Relaxed structures: ZrMn6GaSn5

One point defect at a time was put into ZrMn6GaSn5: Sn vacancy (site 1 of 4); Sn interstitial. The perfect cell has 39 atoms. Its lattice was held, and the atoms relaxed.

ZrMn6GaSn5 (P-6m2), spin-polarized, relaxed in r2SCAN:
{"group": "P-6m2", "cell": {"a": 5.551, "c": 8.972}, "sites": [["Ga", "1e", "2/3", "1/3", 0], ["Mn", "6n", 0.5028, 0.0056, 0.2389], ["Sn", "1c", "1/3", "2/3", 0], ["Sn", "1d", "1/3", "2/3", 0.5], ["Sn", "1f", "2/3", "1/3", 0.5], ["Sn", "2g", 0, 0, 0.3306], ["Zr", "1a", 0, 0, 0]]}

ZrMn6GaSn5 (P-6m2), spin-polarized, relaxed in PBEsol:
{"group": "P-6m2", "cell": {"a": 5.266, "c": 8.711}, "sites": [["Ga", "1e", "2/3", "1/3", 0], ["Mn", "6n", 0.5035, 0.0071, 0.2418], ["Sn", "1c", "1/3", "2/3", 0], ["Sn", "1d", "1/3", "2/3", 0.5], ["Sn", "1f", "2/3", "1/3", 0.5], ["Sn", "2g", 0, 0, 0.3285], ["Zr", "1a", 0, 0, 0]]}

A neutral Sn vacancy (site 1 of 4) in ZrMn6GaSn5 (P-6m2), 39-atom cell, spin-polarized, relaxed in r2SCAN:
{"group": "P-62m", "cell": {"a": 9.615, "c": 8.972}, "sites": [["Ga", "1a", 0, 0, 0], ["Ga", "2c", "1/3", "2/3", 0], ["Mn", "6i", 0, 0.838, 0.2378], ["Mn", "12l", 0.1675, 0.6628, 0.2404], ["Sn", "2d", "1/3", "2/3", 0.5], ["Sn", "3f", 0, 0.6639, 0], ["Sn", "3g", 0, 0.6691, 0.5], ["Sn", "6i", 0, 0.3284, 0.3325], ["Zr", "3f", 0, 0.3317, 0]]}

A neutral Sn vacancy (site 1 of 4) in ZrMn6GaSn5 (P-6m2), 39-atom cell, spin-polarized, relaxed in PBEsol:
{"group": "P-62m", "cell": {"a": 9.121, "c": 8.711}, "sites": [["Ga", "1a", 0, 0, 0], ["Ga", "2c", "1/3", "2/3", 0], ["Mn", "6i", 0, 0.1626, 0.2383], ["Mn", "12l", 0.1696, 0.5047, 0.2429], ["Sn", "2d", "1/3", "2/3", 0.5], ["Sn", "3f", 0, 0.337, 0], ["Sn", "3g", 0, 0.3166, 0.5], ["Sn", "6i", 0, 0.6696, 0.3301], ["Zr", "3f", 0, 0.6687, 0]]}

A neutral Sn interstitial in ZrMn6GaSn5 (P-6m2), 39-atom cell, spin-polarized, relaxed in r2SCAN:
40
Lattice="0 0 8.9715 0 9.6152 0 -8.327 -4.8076 0" pbc="T T T"
Zr -5.448 0.117 0.044
Sn -2.996 1.975 0.008
Ga -1.546 -0.092 0.573
Mn -5.445 4.869 2.045
Mn -6.877 2.529 2.091
Mn -1.429 7.332 2.107
Mn -6.896 -2.337 2.179
Mn -1.371 2.396 2.175
Mn -0.009 4.891 2.203
Mn -4.142 -2.296 2.294
Mn -3.107 0.117 2.317
Mn -4.181 2.528 2.31
Sn -8.216 -4.725 2.879
Sn -2.743 4.902 2.947
Sn -5.664 0.074 3.016
Sn -8.307 1.725 4.45
Sn -5.529 -3.172 4.459
Sn -8.304 -1.531 4.46
Sn -2.713 -1.495 4.494
Sn -2.74 1.664 4.516
Sn -5.57 3.334 4.474
Sn -8.324 -4.714 5.909
Sn -5.548 0.076 6.043
Sn -2.716 4.884 5.975
Mn -6.889 -2.373 6.735
Mn -4.108 -2.287 6.672
Mn -8.319 0.084 6.714
Mn -4.14 2.484 6.672
Mn -1.357 2.499 6.747
Mn -6.847 2.509 6.81
Mn -1.371 7.306 6.819
Mn -5.429 4.867 6.859
Mn -2.718 0.062 6.975
Zr -7.54 4.832 8.708
Sn -8.265 -1.524 8.943
Sn -8.26 1.671 8.945
Zr -2.675 4.941 8.948
Ga -3.015 7.768 8.935
Sn -5.377 -2.973 8.964
Ga -5.391 3.173 8.959

A neutral Sn interstitial in ZrMn6GaSn5 (P-6m2), 39-atom cell, spin-polarized, relaxed in PBEsol:
40
Lattice="0 0 8.7105 0 9.1213 0 -7.8993 -4.5606 0" pbc="T T T"
Ga -5.1 3.03 0
Zr -5.197 0.124 0.059
Ga -1.336 -0.108 0.844
Mn -5.203 4.617 2.024
Mn -6.547 -2.209 2.119
Mn -1.314 2.305 2.13
Mn -6.531 2.392 2.081
Mn -0.019 4.638 2.113
Mn -1.355 6.918 2.118
Mn -3.925 -2.168 2.16
Mn -3.986 2.364 2.153
Mn -2.946 0.101 2.317
Sn -5.394 0.085 2.929
Sn -2.624 4.627 2.852
Sn -7.725 4.651 2.888
Sn -5.221 -2.972 4.331
Sn -7.885 -1.437 4.327
Sn -7.882 1.61 4.33
Sn -5.246 3.132 4.336
Sn -2.615 -1.44 4.367
Sn -2.64 1.614 4.383
Sn -0.049 0.083 5.693
Sn -2.6 4.639 5.821
Sn -5.247 0.078 5.884
Mn -6.544 -2.223 6.535
Mn -3.897 -2.196 6.505
Mn -3.958 2.377 6.529
Mn -1.276 2.367 6.531
Mn -7.871 0.082 6.552
Mn -6.519 2.392 6.58
Mn -5.209 4.617 6.586
Mn -1.295 6.927 6.558
Mn -2.6 0.05 6.651
Zr -7.18 4.6 8.316
Ga -2.759 7.457 8.592
Sn -5.079 -2.841 8.699
Sn -7.849 -1.473 8.689
Sn -7.858 1.647 8.691
Sn -2.742 1.766 8.663
Zr -2.561 4.667 8.696
